Crystal record: Ti8Ni2CuAg (I4/mmm)

This crystal was modelled from Ti4NiCu (P4/mmm) by replacing 50% of the Cu by Ag in an ordered pattern.

How was it computed?
We optimised the atoms and lattice with plane-wave r2SCAN, keeping the symmetry. For comparison we relaxed it with the hybrid HSE06 and PBEsol.

Computing times, on virtual CPUs of a shared AMD EPYC server
Method | k-points | One run
r2SCAN | 7×7×7 | 98 s on 1 CPU
PBEsol | 7×7×7 | 64 s on 1 CPU
r2SCAN+rVV10 | 7×7×7 | 64 s on 1 CPU
HSE06 | 7×7×7 | 63 s on 12 CPUs
One run is the wall time to compute the 12-atom cell from scratch, at fixed geometry with those k-points, plus any analysis of its bands, orbitals and charges, which differs between methods.

The properties listed below are for a state with no moment on Ni. HSE06 tends to make a metal's bands too wide and its moments too large, so a GGA is often nearer to measurement. The density of states is a broadened average over interpolated bands, and can be 20% or more from the value at the Fermi level itself.

Where are the atoms?
data_Ti8Ni2CuAg
_symmetry_space_group_name_H-M 'I4/mmm'
_symmetry_Int_Tables_number 139
_cell_length_a 4.193
_cell_length_b 4.193
_cell_length_c 20.924
_cell_angle_alpha 90
_cell_angle_beta 90
_cell_angle_gamma 90
loop_
_atom_site_label
_atom_site_fract_x
_atom_site_fract_y
_atom_site_fract_z
Ti1 0 0.5 0.0885
Ti2 0 0 0.3234
Ti3 0 0 0.1764
Ni1 0 0.5 0.25
Ag1 0 0 0.5
Cu1 0 0 0

What does the calculation predict?
Property | r2SCAN | HSE06 | PBEsol
Formation energy (eV/atom) | −0.179 | −0.163 | −0.199
Volume per atom (Å³) | 15.33 | 15.34 | 14.96
Bulk modulus (GPa) | 138 | 138 | 142
Density of states within 0.4 eV of E_F (states/eV per atom) | 0.69 | 0.49 | 0.75
Shear modulus (GPa) | 56 | 54 | 59
Debye temperature from elasticity (K) | 407 | 402 | 416

It has no band gap in r2SCAN. It has none in HSE06 either. The force field EAM disagrees on the shear modulus, giving 31 GPa.

What is known of its stability?
At 0 K, PBEsol finds no imaginary vibration at the zone centre. Its r2SCAN energy of mixing from Ti4NiCu and Ti4NiAg in the P4/mmm structure is +13 meV/atom.